Relaxed structures: MgY2ScC

One point defect at a time was put into MgY2ScC: C vacancy; Y vacancy. The perfect cell has 30 atoms. Its lattice was held, and the atoms relaxed.

MgY2ScC (P4/mmm), relaxed in r2SCAN+D3(BJ):
{"group": "P4/mmm", "cell": {"a": 5.018, "c": 4.511}, "sites": [["C", "1b", 0, 0, 0.5], ["Mg", "1c", 0.5, 0.5, 0], ["Sc", "1a", 0, 0, 0], ["Y", "2e", 0, 0.5, 0.5]]}

A neutral C vacancy in MgY2ScC (P4/mmm), 30-atom cell, relaxed in r2SCAN:
{"group": "I4/mmm", "cell": {"a": 7.132, "c": 27.185}, "sites": [["C", "2b", 0, 0, 0.5], ["C", "4e", 0, 0, 0.1652], ["C", "4e", 0, 0, 0.333], ["Mg", "4d", 0, 0.5, 0.25], ["Mg", "8g", 0, 0.5, 0.0825], ["Sc", "4e", 0, 0, 0.0862], ["Sc", "4e", 0, 0, 0.2499], ["Sc", "4e", 0, 0, 0.4154], ["Y", "8h", 0.2419, 0.2419, 0.5], ["Y", "16m", 0.2492, 0.2492, 0.333]]}

A neutral C vacancy in MgY2ScC (P4/mmm), 30-atom cell, relaxed in PBEsol:
{"group": "I4/mmm", "cell": {"a": 7.049, "c": 26.88}, "sites": [["C", "2b", 0, 0, 0.5], ["C", "4e", 0, 0, 0.165], ["C", "4e", 0, 0, 0.333], ["Mg", "4d", 0, 0.5, 0.25], ["Mg", "8g", 0, 0.5, 0.0826], ["Sc", "4e", 0, 0, 0.0855], ["Sc", "4e", 0, 0, 0.2499], ["Sc", "4e", 0, 0, 0.4157], ["Y", "8h", 0.2426, 0.2426, 0.5], ["Y", "16m", 0.2494, 0.2494, 0.3331]]}

A neutral C vacancy in MgY2ScC (P4/mmm), 30-atom cell, relaxed in r2SCAN+D3(BJ):
{"group": "I4/mmm", "cell": {"a": 7.096, "c": 27.067}, "sites": [["C", "2b", 0, 0, 0.5], ["C", "4e", 0, 0, 0.165], ["C", "4e", 0, 0, 0.333], ["Mg", "4d", 0, 0.5, 0.25], ["Mg", "8g", 0, 0.5, 0.0825], ["Sc", "4e", 0, 0, 0.0859], ["Sc", "4e", 0, 0, 0.2499], ["Sc", "4e", 0, 0, 0.4155], ["Y", "8h", 0.2425, 0.2425, 0.5], ["Y", "16m", 0.2493, 0.2493, 0.3331]]}

A neutral Y vacancy in MgY2ScC (P4/mmm), 30-atom cell, relaxed in r2SCAN:
{"group": "Fmmm", "cell": {"a": 10.087, "b": 10.087, "c": 27.185}, "sites": [["C", "8g", 0.2337, 0, 0.5], ["C", "16n", 0.2495, 0, 0.3341], ["Mg", "8c", 0, 0.25, 0.25], ["Mg", "16m", 0, 0.2461, 0.0833], ["Sc", "8d", 0.25, 0, 0.25], ["Sc", "16n", 0.2344, 0, 0.0806], ["Y", "4b", 0, 0, 0.5], ["Y", "8e", 0.25, 0.25, 0], ["Y", "8i", 0, 0, 0.1704], ["Y", "8i", 0, 0, 0.3348], ["Y", "16j", 0.25, 0.25, 0.1657]]}

A neutral Y vacancy in MgY2ScC (P4/mmm), 30-atom cell, relaxed in PBEsol:
{"group": "Fmmm", "cell": {"a": 9.968, "b": 9.968, "c": 26.88}, "sites": [["C", "8g", 0.2344, 0, 0.5], ["C", "16n", 0.2496, 0, 0.3342], ["Mg", "8c", 0, 0.25, 0.25], ["Mg", "16m", 0, 0.2461, 0.0833], ["Sc", "8d", 0.25, 0, 0.25], ["Sc", "16n", 0.2336, 0, 0.081], ["Y", "4b", 0, 0, 0.5], ["Y", "8e", 0.25, 0.25, 0], ["Y", "8i", 0, 0, 0.1705], ["Y", "8i", 0, 0, 0.3352], ["Y", "16j", 0.25, 0.25, 0.1656]]}

A neutral Y vacancy in MgY2ScC (P4/mmm), 30-atom cell, relaxed in r2SCAN+D3(BJ):
{"group": "Fmmm", "cell": {"a": 10.036, "b": 10.036, "c": 27.067}, "sites": [["C", "8g", 0.2344, 0, 0.5], ["C", "16n", 0.2496, 0, 0.3342], ["Mg", "8c", 0, 0.25, 0.25], ["Mg", "16m", 0, 0.2459, 0.0831], ["Sc", "8d", 0.25, 0, 0.25], ["Sc", "16n", 0.2327, 0, 0.0806], ["Y", "4b", 0, 0, 0.5], ["Y", "8e", 0.25, 0.25, 0], ["Y", "8i", 0, 0, 0.1705], ["Y", "8i", 0, 0, 0.3351], ["Y", "16j", 0.25, 0.25, 0.1656]]}
